Relaxed structures: ZrTaNb2N4

In ZrTaNb2N4, every Zr atom was replaced by Ti or Hf. Each began in the structure of ZrTaNb2N4, and the atoms and the lattice relaxed within its symmetry.

TiTaNb2N4 (P3m1), relaxed in PBEsol:
{"group": "P3m1", "cell": {"a": 2.946, "c": 10.822}, "sites": [["N", "1b", "1/3", "2/3", 0.2532], ["N", "1b", "1/3", "2/3", 0.5039], ["N", "1b", "1/3", "2/3", 0.7452], ["N", "1b", "1/3", "2/3", 0.9976], ["Nb", "1a", 0, 0, 0.1245], ["Nb", "1c", "2/3", "1/3", 0.8687], ["Ta", "1c", "2/3", "1/3", 0.3813], ["Ti", "1a", 0, 0, 0.6255]]}

TiTaNb2N4 (P3m1), held on the lattice of ZrTaNb2N4, relaxed in PBEsol:
{"group": "P3m1", "cell": {"a": 2.995, "c": 11.04}, "sites": [["N", "1b", "1/3", "2/3", 0.2533], ["N", "1b", "1/3", "2/3", 0.5027], ["N", "1b", "1/3", "2/3", 0.7461], ["N", "1b", "1/3", "2/3", 0.9979], ["Nb", "1a", 0, 0, 0.1245], ["Nb", "1c", "2/3", "1/3", 0.869], ["Ta", "1c", "2/3", "1/3", 0.3811], ["Ti", "1a", 0, 0, 0.6255]]}
